Relaxed structures: BiSbTe3

Biaxial strain was applied to a sheet of BiSbTe3 in its plane. Positive strain is tensile. Only the atoms relaxed in the strained cells.

A sheet of BiSbTe3, +4.5% biaxial strain in its plane, relaxed in PBEsol (GPAW):
5
Lattice="4.4738 0 0 -2.2369 3.8744 0 0 0 20.4376" pbc="T T F"
Te 2.237 1.291 6.679
Sb 0 2.583 8.26
Te 0 0 10.116
Bi 2.237 1.291 12.089
Te 0 2.583 13.755
